Relaxed structures: Si3N4

In Si3N4, every Si atom was replaced by Ge or Sn. Each began in the structure of Si3N4, and the atoms and the lattice relaxed within its symmetry.

Sn3N4 (P63/m), relaxed in r2SCAN (VASP):
{"group": "P6_3/m", "cell": {"a": 8.857, "c": 3.439}, "sites": [["N", "2d", "1/3", "2/3", 0.75], ["N", "6h", 0.0169, 0.6875, 0.25], ["Sn", "6h", 0.1594, 0.7521, 0.75]]}
